Relaxed structures: CaSnS2

In CaSnS2, a fraction x of the S atoms was replaced by Se. Every composition used one cell of 8 atoms with 4 of these sites, and the atoms and the lattice relaxed.

CaSnS2 (P4/mmm), relaxed in WC (GPAW):
{"group": "P4/mmm", "cell": {"a": 4.029, "c": 5.703}, "sites": [["Ca", "1a", 0, 0, 0], ["S", "1b", 0, 0, 0.5], ["S", "1c", 0.5, 0.5, 0], ["Sn", "1d", 0.5, 0.5, 0.5]]}

CaSnS2 (P4/mmm), relaxed in vdW-DF2 (VASP):
{"group": "P4/mmm", "cell": {"a": 4.188, "c": 5.927}, "sites": [["Ca", "1a", 0, 0, 0], ["S", "1b", 0, 0, 0.5], ["S", "1c", 0.5, 0.5, 0], ["Sn", "1d", 0.5, 0.5, 0.5]]}

CaSnS2 (P4/mmm), relaxed in B3PW91 (VASP):
{"group": "P4/mmm", "cell": {"a": 4.082, "c": 5.782}, "sites": [["Ca", "1a", 0, 0, 0], ["S", "1b", 0, 0, 0.5], ["S", "1c", 0.5, 0.5, 0], ["Sn", "1d", 0.5, 0.5, 0.5]]}

CaSnS2 (P4/mmm), relaxed in HSE06 (VASP):
{"group": "P4/mmm", "cell": {"a": 4.073, "c": 5.761}, "sites": [["Ca", "1a", 0, 0, 0], ["S", "1b", 0, 0, 0.5], ["S", "1c", 0.5, 0.5, 0], ["Sn", "1d", 0.5, 0.5, 0.5]]}

CaSnS2 (P4/mmm), relaxed in PBEsol+D3(BJ) (SIESTA):
{"group": "P4/mmm", "cell": {"a": 3.995, "c": 5.654}, "sites": [["Ca", "1a", 0, 0, 0], ["S", "1b", 0, 0, 0.5], ["S", "1c", 0.5, 0.5, 0], ["Sn", "1d", 0.5, 0.5, 0.5]]}

Ca2Sn2SeS3 (I4/mmm), relaxed in PBEsol (VASP):
{"group": "I4/mmm", "cell": {"a": 5.763, "c": 11.511}, "sites": [["Ca", "4e", 0, 0, 0.2565], ["S", "2b", 0, 0, 0.5], ["S", "4d", 0, 0.5, 0.25], ["Se", "2a", 0, 0, 0], ["Sn", "4c", 0, 0.5, 0]]}

Ca2Sn2SeS3 (I4/mmm), relaxed in WC (GPAW):
{"group": "I4/mmm", "cell": {"a": 5.761, "c": 11.51}, "sites": [["Ca", "4e", 0, 0, 0.2565], ["S", "2b", 0, 0, 0.5], ["S", "4d", 0, 0.5, 0.25], ["Se", "2a", 0, 0, 0], ["Sn", "4c", 0, 0.5, 0]]}

Ca2Sn2SeS3 (I4/mmm), relaxed in B3PW91 (VASP):
{"group": "I4/mmm", "cell": {"a": 5.836, "c": 11.67}, "sites": [["Ca", "4e", 0, 0, 0.2565], ["S", "2b", 0, 0, 0.5], ["S", "4d", 0, 0.5, 0.25], ["Se", "2a", 0, 0, 0], ["Sn", "4c", 0, 0.5, 0]]}

Ca2Sn2SeS3 (I4/mmm), relaxed in HSE06 (VASP):
{"group": "I4/mmm", "cell": {"a": 5.823, "c": 11.628}, "sites": [["Ca", "4e", 0, 0, 0.2564], ["S", "2b", 0, 0, 0.5], ["S", "4d", 0, 0.5, 0.25], ["Se", "2a", 0, 0, 0], ["Sn", "4c", 0, 0.5, 0]]}

CaSnSeS (I-4m2), relaxed in PBEsol (VASP):
{"group": "I-4m2", "cell": {"a": 5.818, "c": 11.624}, "sites": [["Ca", "4e", 0, 0, 0.257], ["S", "2b", 0, 0, 0.5], ["S", "2d", 0, 0.5, 0.75], ["Se", "2a", 0, 0, 0], ["Se", "2c", 0, 0.5, 0.25], ["Sn", "4f", 0, 0.5, 0.5054]]}

CaSnSeS (I-4m2), relaxed in WC (GPAW):
{"group": "I-4m2", "cell": {"a": 5.816, "c": 11.622}, "sites": [["Ca", "4e", 0, 0, 0.257], ["S", "2b", 0, 0, 0.5], ["S", "2d", 0, 0.5, 0.75], ["Se", "2a", 0, 0, 0], ["Se", "2c", 0, 0.5, 0.25], ["Sn", "4f", 0, 0.5, 0.5054]]}

CaSnSeS (I-4m2), relaxed in vdW-DF2 (VASP):
{"group": "I-4m2", "cell": {"a": 6.059, "c": 12.102}, "sites": [["Ca", "4e", 0, 0, 0.2578], ["S", "2b", 0, 0, 0.5], ["S", "2d", 0, 0.5, 0.75], ["Se", "2a", 0, 0, 0], ["Se", "2c", 0, 0.5, 0.25], ["Sn", "4f", 0, 0.5, 0.5059]]}

CaSnSeS (I-4m2), relaxed in B3PW91 (VASP):
{"group": "I-4m2", "cell": {"a": 5.893, "c": 11.782}, "sites": [["Ca", "4e", 0, 0, 0.2571], ["S", "2b", 0, 0, 0.5], ["S", "2d", 0, 0.5, 0.75], ["Se", "2a", 0, 0, 0], ["Se", "2c", 0, 0.5, 0.25], ["Sn", "4f", 0, 0.5, 0.5054]]}

CaSnSeS (I-4m2), relaxed in HSE06 (VASP):
{"group": "I-4m2", "cell": {"a": 5.88, "c": 11.738}, "sites": [["Ca", "4e", 0, 0, 0.257], ["S", "2b", 0, 0, 0.5], ["S", "2d", 0, 0.5, 0.75], ["Se", "2a", 0, 0, 0], ["Se", "2c", 0, 0.5, 0.25], ["Sn", "4f", 0, 0.5, 0.5054]]}

CaSnSeS (I-4m2), relaxed in PBEsol+D3(BJ) (SIESTA):
{"group": "I-4m2", "cell": {"a": 5.77, "c": 11.528}, "sites": [["Ca", "4e", 0, 0, 0.257], ["S", "2b", 0, 0, 0.5], ["S", "2d", 0, 0.5, 0.75], ["Se", "2a", 0, 0, 0], ["Se", "2c", 0, 0.5, 0.25], ["Sn", "4f", 0, 0.5, 0.5056]]}

Ca2Sn2Se3S (I4/mmm), relaxed in PBEsol (VASP):
{"group": "I4/mmm", "cell": {"a": 5.874, "c": 11.738}, "sites": [["Ca", "4c", 0, 0.5, 0], ["S", "2b", 0, 0, 0.5], ["Se", "2a", 0, 0, 0], ["Se", "4d", 0, 0.5, 0.25], ["Sn", "4e", 0, 0, 0.2558]]}

Ca2Sn2Se3S (I4/mmm), relaxed in WC (GPAW):
{"group": "I4/mmm", "cell": {"a": 5.872, "c": 11.736}, "sites": [["Ca", "4c", 0, 0.5, 0], ["S", "2b", 0, 0, 0.5], ["Se", "2a", 0, 0, 0], ["Se", "4d", 0, 0.5, 0.25], ["Sn", "4e", 0, 0, 0.2559]]}

Ca2Sn2Se3S (I4/mmm), relaxed in B3PW91 (VASP):
{"group": "I4/mmm", "cell": {"a": 5.947, "c": 11.9}, "sites": [["Ca", "4c", 0, 0.5, 0], ["S", "2b", 0, 0, 0.5], ["Se", "2a", 0, 0, 0], ["Se", "4d", 0, 0.5, 0.25], ["Sn", "4e", 0, 0, 0.2558]]}

Ca2Sn2Se3S (I4/mmm), relaxed in HSE06 (VASP):
{"group": "I4/mmm", "cell": {"a": 5.933, "c": 11.854}, "sites": [["Ca", "4c", 0, 0.5, 0], ["S", "2b", 0, 0, 0.5], ["Se", "2a", 0, 0, 0], ["Se", "4d", 0, 0.5, 0.25], ["Sn", "4e", 0, 0, 0.2558]]}

CaSnSe2 (P4/mmm), relaxed in WC (GPAW):
{"group": "P4/mmm", "cell": {"a": 4.186, "c": 5.928}, "sites": [["Ca", "1a", 0, 0, 0], ["Se", "1b", 0, 0, 0.5], ["Se", "1c", 0.5, 0.5, 0], ["Sn", "1d", 0.5, 0.5, 0.5]]}

CaSnSe2 (P4/mmm), relaxed in vdW-DF2 (VASP):
{"group": "P4/mmm", "cell": {"a": 4.369, "c": 6.186}, "sites": [["Ca", "1a", 0, 0, 0], ["Se", "1b", 0, 0, 0.5], ["Se", "1c", 0.5, 0.5, 0], ["Sn", "1d", 0.5, 0.5, 0.5]]}

CaSnSe2 (P4/mmm), relaxed in B3PW91 (VASP):
{"group": "P4/mmm", "cell": {"a": 4.241, "c": 6.011}, "sites": [["Ca", "1a", 0, 0, 0], ["Se", "1b", 0, 0, 0.5], ["Se", "1c", 0.5, 0.5, 0], ["Sn", "1d", 0.5, 0.5, 0.5]]}

CaSnSe2 (P4/mmm), relaxed in PBEsol+D3(BJ) (SIESTA):
{"group": "P4/mmm", "cell": {"a": 4.155, "c": 5.882}, "sites": [["Ca", "1a", 0, 0, 0], ["Se", "1b", 0, 0, 0.5], ["Se", "1c", 0.5, 0.5, 0], ["Sn", "1d", 0.5, 0.5, 0.5]]}
